Relaxed structures: ScSbSeTe2

One point defect at a time was put into ScSbSeTe2: Sc vacancy (site 3 of 3); Te-on-Sb antisite (site 2 of 3). The perfect cell has 30 atoms. Its lattice was held, and the atoms relaxed.

ScSbSeTe2 (P1), relaxed in r2SCAN+D3(BJ):
30
Lattice="0 -8.1663 0 10.8619 -2.0416 0.0495 -4.7822 -4.0832 9.9959" pbc="T T T"
Te 9.694 -8.167 1.532
Te 9.694 -4.084 1.532
Te 5.871 -6.125 1.568
Te 5.871 -2.042 1.568
Te 2.499 -8.167 1.755
Te 2.499 -4.084 1.755
Sb 0.052 -8.167 3.16
Sb 7.228 -8.168 3.161
Sb 0.052 -4.084 3.16
Sb 7.228 -4.085 3.161
Sc 3.626 -10.208 3.504
Sc 3.626 -6.125 3.504
Se 1.577 -10.208 5.148
Se 8.149 -10.207 5.084
Se 4.817 -8.166 5.071
Se 1.577 -6.125 5.148
Se 8.149 -6.124 5.084
Se 4.817 -4.082 5.071
Sc 6.04 -10.208 6.706
Sc 2.572 -8.166 6.724
Sc 6.04 -6.125 6.706
Sc 2.572 -4.083 6.724
Sb -1.27 -10.207 6.851
Sb -1.27 -6.124 6.851
Te -3.657 -10.208 8.343
Te -3.657 -6.124 8.343
Te 0.123 -12.249 8.375
Te 3.709 -10.208 8.383
Te 0.123 -8.165 8.375
Te 3.709 -6.124 8.383

ScSbSeTe2 (P1), relaxed in rVV10:
30
Lattice="0 -8.3092 0 11.0205 -2.0773 0.0407 -4.8602 -4.1546 10.0124" pbc="T T T"
Te 9.826 -8.309 1.428
Te 9.826 -4.155 1.428
Te 5.922 -6.232 1.521
Te 5.922 -2.077 1.521
Te 2.567 -8.31 1.716
Te 2.567 -4.156 1.716
Sb 0.045 -8.309 3.107
Sb 7.336 -8.311 3.107
Sb 0.045 -4.155 3.107
Sb 7.336 -4.156 3.107
Sc 3.661 -10.388 3.506
Sc 3.661 -6.233 3.506
Se 8.275 -10.386 5.103
Se 4.872 -8.309 5.09
Se 8.275 -6.231 5.103
Se 4.872 -4.154 5.09
Se 1.58 -10.387 5.162
Se 1.58 -6.232 5.162
Sc 6.136 -10.387 6.734
Sc 2.605 -8.309 6.747
Sc 6.136 -6.232 6.734
Sc 2.605 -4.155 6.747
Sb -1.284 -10.385 6.914
Sb -1.284 -6.23 6.914
Te -3.739 -10.387 8.412
Te 3.754 -10.386 8.42
Te -3.739 -6.232 8.412
Te 3.754 -6.232 8.42
Te 0.155 -12.463 8.453
Te 0.155 -8.308 8.453

ScSbSeTe2 (P1), relaxed in r2SCAN+rVV10:
30
Lattice="0 -8.1775 0 10.877 -2.0444 0.0507 -4.7878 -4.0887 10.0059" pbc="T T T"
Te 9.709 -8.178 1.534
Te 9.709 -4.089 1.534
Te 5.881 -6.133 1.57
Te 5.881 -2.044 1.57
Te 2.501 -8.178 1.758
Te 2.501 -4.089 1.758
Sb 0.052 -8.178 3.163
Sb 7.24 -8.179 3.164
Sb 0.052 -4.089 3.163
Sb 7.24 -4.09 3.164
Sc 3.631 -10.222 3.509
Sc 3.631 -6.134 3.509
Se 8.16 -10.221 5.09
Se 4.824 -8.177 5.077
Se 8.16 -6.132 5.09
Se 4.824 -4.088 5.077
Se 1.582 -10.222 5.155
Se 1.582 -6.133 5.155
Sc 6.049 -10.222 6.713
Sc 2.576 -8.177 6.732
Sc 6.049 -6.133 6.713
Sc 2.576 -4.089 6.732
Sb -1.272 -10.221 6.857
Sb -1.272 -6.132 6.857
Te -3.66 -10.222 8.35
Te -3.66 -6.133 8.35
Te 0.12 -12.265 8.384
Te 3.715 -10.222 8.393
Te 0.12 -8.177 8.384
Te 3.715 -6.133 8.393

A neutral Sc vacancy (site 3 of 3) in ScSbSeTe2 (P1), 30-atom cell, relaxed in r2SCAN+D3(BJ) (doubtful: the cell, or its vacuum, may be too small for this result):
29
Lattice="0 -8.1663 0 10.8619 -2.0416 0.0495 -4.7822 -4.0832 9.9959" pbc="T T T"
Te 9.673 -8.157 1.529
Te 9.672 -4.095 1.542
Te 5.901 -6.134 1.579
Te 5.918 -2.035 1.611
Te 2.46 -8.142 1.7
Te 2.505 -4.118 1.8
Sb 0.05 -8.17 3.134
Sb 7.276 -8.135 3.199
Sb 0.003 -4.075 3.238
Sb 7.255 -4.118 3.219
Sc 3.55 -10.212 3.476
Sc 3.635 -6.122 3.521
Se 4.742 -8.226 4.965
Se 4.732 -4.032 4.998
Se 8.184 -10.212 5.067
Se 8.329 -6.121 5.098
Se 1.484 -10.217 5.171
Se 1.547 -6.119 5.157
Sc 5.788 -10.215 6.398
Sc 2.647 -8.087 6.725
Sb -1.234 -10.164 6.843
Sc 2.581 -4.149 6.752
Sb -1.251 -6.165 6.861
Te 0.042 -12.249 8.438
Te 3.686 -10.21 8.353
Te -3.595 -9.576 8.442
Te 0.229 -8.164 8.388
Te -3.599 -6.749 8.446
Te 3.794 -6.111 8.352

A neutral Sc vacancy (site 3 of 3) in ScSbSeTe2 (P1), 30-atom cell, relaxed in rVV10 (doubtful: the cell, or its vacuum, may be too small for this result):
29
Lattice="0 -8.3092 0 11.0205 -2.0773 0.0407 -4.8602 -4.1546 10.0124" pbc="T T T"
Te 9.803 -8.304 1.416
Te 9.8 -4.162 1.432
Te 5.936 -6.24 1.525
Te 5.962 -2.074 1.546
Te 2.521 -8.286 1.665
Te 2.581 -4.191 1.785
Sb 0.03 -8.312 3.081
Sb 7.367 -8.283 3.133
Sb 7.351 -4.189 3.163
Sb -0.035 -4.148 3.196
Sc 3.59 -10.391 3.475
Sc 3.679 -6.228 3.523
Se 4.798 -8.372 4.99
Se 4.792 -4.102 5.026
Se 8.308 -10.387 5.077
Se 8.491 -6.226 5.086
Se 1.508 -10.393 5.206
Se 1.568 -6.229 5.197
Sc 5.896 -10.392 6.405
Sc 2.674 -8.246 6.754
Sc 2.616 -4.208 6.775
Sb -1.255 -10.348 6.909
Sb -1.265 -6.263 6.925
Te 3.731 -10.389 8.404
Te 3.867 -6.219 8.406
Te 0.091 -12.466 8.518
Te -3.687 -9.765 8.502
Te 0.253 -8.3 8.477
Te -3.684 -6.85 8.508

A neutral Sc vacancy (site 3 of 3) in ScSbSeTe2 (P1), 30-atom cell, relaxed in r2SCAN+rVV10 (doubtful: the cell, or its vacuum, may be too small for this result):
29
Lattice="0 -8.1775 0 10.877 -2.0444 0.0507 -4.7878 -4.0887 10.0059" pbc="T T T"
Te 9.687 -8.168 1.531
Te 9.687 -4.101 1.544
Te 5.91 -6.143 1.581
Te 5.928 -2.038 1.613
Te 2.462 -8.153 1.703
Te 2.508 -4.124 1.802
Sb 0.048 -8.181 3.139
Sb 7.288 -8.146 3.203
Sb 0.002 -4.081 3.242
Sb 7.267 -4.124 3.221
Sc 3.555 -10.227 3.479
Sc 3.641 -6.131 3.525
Se 4.748 -8.239 4.971
Se 4.738 -4.037 5.004
Se 8.195 -10.226 5.072
Se 8.341 -6.13 5.104
Se 1.489 -10.231 5.178
Se 1.551 -6.128 5.164
Sc 5.799 -10.229 6.406
Sc 2.65 -8.101 6.733
Sc 2.585 -4.153 6.759
Sb -1.235 -10.176 6.851
Sb -1.252 -6.174 6.866
Te 0.043 -12.266 8.445
Te 3.694 -10.224 8.363
Te 0.229 -8.175 8.398
Te 3.797 -6.12 8.363
Te -3.599 -9.589 8.45
Te -3.602 -6.758 8.454

A neutral Te-on-Sb antisite (site 2 of 3) in ScSbSeTe2 (P1), 30-atom cell, relaxed in r2SCAN+D3(BJ):
30
Lattice="0 -8.1663 0 10.8619 -2.0416 0.0495 -4.7822 -4.0832 9.9959" pbc="T T T"
Te 9.722 -8.163 1.513
Te 5.875 -6.14 1.539
Te 9.71 -4.076 1.537
Te 5.902 -2.048 1.577
Te 2.509 -8.165 1.755
Te 2.516 -4.081 1.758
Sb 0.08 -8.161 3.149
Sb 7.251 -8.164 3.104
Sb 0.082 -4.084 3.15
Sb 7.257 -4.076 3.167
Sc 3.638 -10.199 3.536
Sc 3.639 -6.132 3.528
Se 8.15 -10.232 5.066
Se 4.817 -8.163 5.067
Se 8.182 -6.135 5.111
Se 4.809 -4.086 5.066
Se 1.578 -10.204 5.166
Se 1.57 -6.107 5.182
Sc 5.973 -10.246 6.63
Sc 5.99 -6.102 6.64
Sc 2.595 -8.151 6.703
Sc 2.573 -4.066 6.737
Sb -1.346 -10.242 6.788
Te -1.289 -6.168 6.989
Te -3.688 -10.211 8.319
Te -3.713 -6.146 8.331
Te 0.141 -12.147 8.434
Te 3.709 -10.175 8.409
Te 0.103 -8.212 8.384
Te 3.722 -6.126 8.397

A neutral Te-on-Sb antisite (site 2 of 3) in ScSbSeTe2 (P1), 30-atom cell, relaxed in rVV10:
30
Lattice="0 -8.3092 0 11.0205 -2.0773 0.0407 -4.8602 -4.1546 10.0124" pbc="T T T"
Te 9.856 -8.307 1.415
Te 9.844 -4.148 1.44
Te 5.929 -6.241 1.494
Te 5.947 -2.084 1.528
Te 2.574 -8.308 1.715
Te 2.58 -4.154 1.72
Sb 0.071 -8.303 3.101
Sb 7.358 -8.311 3.054
Sb 0.07 -4.157 3.103
Sb 7.363 -4.146 3.116
Sc 3.672 -10.377 3.533
Sc 3.673 -6.241 3.524
Se 8.277 -10.4 5.086
Se 4.874 -8.307 5.079
Se 8.302 -6.244 5.122
Se 4.866 -4.158 5.083
Se 1.585 -10.385 5.182
Se 1.579 -6.217 5.198
Sc 6.065 -10.427 6.655
Sc 2.634 -8.296 6.725
Sc 6.083 -6.207 6.666
Sb -1.358 -10.41 6.847
Sc 2.611 -4.141 6.755
Te -1.295 -6.265 7.057
Te -3.769 -10.39 8.386
Te 3.754 -10.356 8.448
Te -3.801 -6.253 8.396
Te 3.766 -6.235 8.437
Te 0.172 -12.362 8.51
Te 0.143 -8.365 8.463

A neutral Te-on-Sb antisite (site 2 of 3) in ScSbSeTe2 (P1), 30-atom cell, relaxed in r2SCAN+rVV10:
30
Lattice="0 -8.1775 0 10.877 -2.0444 0.0507 -4.7878 -4.0887 10.0059" pbc="T T T"
Te 9.737 -8.175 1.516
Te 5.884 -6.147 1.541
Te 9.724 -4.082 1.541
Te 5.911 -2.051 1.578
Te 2.511 -8.176 1.758
Te 2.519 -4.087 1.761
Sb 7.262 -8.175 3.107
Sb 0.079 -8.173 3.154
Sb 0.082 -4.09 3.155
Sb 7.268 -4.081 3.17
Sc 3.644 -10.213 3.54
Sc 3.644 -6.141 3.532
Se 8.16 -10.246 5.07
Se 4.824 -8.174 5.073
Se 8.193 -6.143 5.115
Se 4.816 -4.091 5.072
Se 1.583 -10.218 5.173
Se 1.574 -6.116 5.189
Sc 5.982 -10.26 6.638
Sc 5.999 -6.109 6.647
Sc 2.599 -8.163 6.712
Sc 2.578 -4.071 6.745
Sb -1.347 -10.255 6.792
Te -1.289 -6.177 6.995
Te -3.691 -10.225 8.326
Te -3.717 -6.153 8.338
Te 0.138 -12.163 8.441
Te 3.716 -10.189 8.419
Te 0.102 -8.225 8.393
Te 3.728 -6.134 8.408
